Relaxed structures: Co2PCl

In Co2PCl, every Co atom was replaced by Fe or Ni. Each began in the structure of Co2PCl, and the atoms and the lattice relaxed within its symmetry.

Fe2PCl (P3m1), held on the lattice of Co2PCl, spin-polarized, relaxed in PBEsol (VASP):
{"group": "P3m1", "cell": {"a": 3.006, "c": 7.172}, "sites": [["Cl", "1b", "1/3", "2/3", 0.8347], ["Fe", "1a", 0, 0, 0.0445], ["Fe", "1b", "1/3", "2/3", 0.5304], ["P", "1a", 0, 0, 0.351]]}
